Relaxed structures: CoAu2CuSn4

A uniaxial stress strained CoAu2CuSn4 along [001]. Positive strain is tensile. Indices refer to the conventional cell of the ordered crystal (P2/m). On the hexagonal axes of the simpler crystal in which Co and Cu aren't told apart, [001] is of the type <10-10>. The atoms and the rest of the lattice relaxed, so that the only stress is the imposed one.

CoAu2CuSn4 (P2/m), -0.75% uniaxial strain along [001], relaxed in r2SCAN (VASP):
{"group": "P2/m", "cell": {"a": 5.314, "b": 4.183, "c": 7.14, "beta": 90.44}, "sites": [["Au", "1d", 0.5, 0, 0], ["Au", "1h", 0.5, 0.5, 0.5], ["Co", "1a", 0, 0, 0], ["Cu", "1f", 0, 0.5, 0.5], ["Sn", "2m", 0.2147, 0, 0.3283], ["Sn", "2n", 0.2119, 0.5, 0.845]]}

CoAu2CuSn4 (P2/m), -0.75% uniaxial strain along [001], relaxed in PBEsol (VASP):
{"group": "P2/m", "cell": {"a": 5.279, "b": 4.157, "c": 7.099, "beta": 90.39}, "sites": [["Au", "1d", 0.5, 0, 0], ["Au", "1h", 0.5, 0.5, 0.5], ["Co", "1a", 0, 0, 0], ["Cu", "1f", 0, 0.5, 0.5], ["Sn", "2m", 0.2168, 0, 0.3283], ["Sn", "2n", 0.2136, 0.5, 0.8444]]}

CoAu2CuSn4 (P2/m), +0.75% uniaxial strain along [001], relaxed in r2SCAN (VASP):
{"group": "P2/m", "cell": {"a": 5.293, "b": 4.159, "c": 7.248, "beta": 90.25}, "sites": [["Au", "1d", 0.5, 0, 0], ["Au", "1h", 0.5, 0.5, 0.5], ["Co", "1a", 0, 0, 0], ["Cu", "1f", 0, 0.5, 0.5], ["Sn", "2m", 0.215, 0, 0.3255], ["Sn", "2n", 0.2111, 0.5, 0.8427]]}

CoAu2CuSn4 (P2/m), +0.75% uniaxial strain along [001], relaxed in PBEsol (VASP):
{"group": "P2/m", "cell": {"a": 5.26, "b": 4.13, "c": 7.206, "beta": 90.18}, "sites": [["Au", "1d", 0.5, 0, 0], ["Au", "1h", 0.5, 0.5, 0.5], ["Co", "1a", 0, 0, 0], ["Cu", "1f", 0, 0.5, 0.5], ["Sn", "2m", 0.2172, 0, 0.3254], ["Sn", "2n", 0.213, 0.5, 0.8419]]}

CoAu2CuSn4 (P2/m), +1.5% uniaxial strain along [001], relaxed in r2SCAN (VASP):
{"group": "P2/m", "cell": {"a": 5.284, "b": 4.146, "c": 7.302, "beta": 90.14}, "sites": [["Au", "1d", 0.5, 0, 0], ["Au", "1h", 0.5, 0.5, 0.5], ["Co", "1a", 0, 0, 0], ["Cu", "1f", 0, 0.5, 0.5], ["Sn", "2m", 0.2153, 0, 0.3239], ["Sn", "2n", 0.2106, 0.5, 0.8414]]}

CoAu2CuSn4 (P2/m), +1.5% uniaxial strain along [001], relaxed in PBEsol (VASP):
{"group": "P2/m", "cell": {"a": 5.252, "b": 4.115, "c": 7.26, "beta": 90.06}, "sites": [["Au", "1d", 0.5, 0, 0], ["Au", "1h", 0.5, 0.5, 0.5], ["Co", "1a", 0, 0, 0], ["Cu", "1f", 0, 0.5, 0.5], ["Sn", "2m", 0.2175, 0, 0.3238], ["Sn", "2n", 0.2127, 0.5, 0.8407]]}

CoAu2CuSn4 (P2/m), +1.5% uniaxial strain along [001], other dimensions held, relaxed in r2SCAN (VASP):
{"group": "P2/m", "cell": {"a": 5.302, "b": 4.171, "c": 7.302, "beta": 90.34}, "sites": [["Au", "1d", 0.5, 0, 0], ["Au", "1h", 0.5, 0.5, 0.5], ["Co", "1a", 0, 0, 0], ["Cu", "1f", 0, 0.5, 0.5], ["Sn", "2m", 0.2154, 0, 0.3246], ["Sn", "2n", 0.2104, 0.5, 0.8426]]}

CoAu2CuSn4 (P2/m), +1.5% uniaxial strain along [001], other dimensions held, relaxed in PBEsol (VASP):
{"group": "P2/m", "cell": {"a": 5.269, "b": 4.143, "c": 7.26, "beta": 90.29}, "sites": [["Au", "1d", 0.5, 0, 0], ["Au", "1h", 0.5, 0.5, 0.5], ["Co", "1a", 0, 0, 0], ["Cu", "1f", 0, 0.5, 0.5], ["Sn", "2m", 0.2176, 0, 0.3246], ["Sn", "2n", 0.2125, 0.5, 0.842]]}
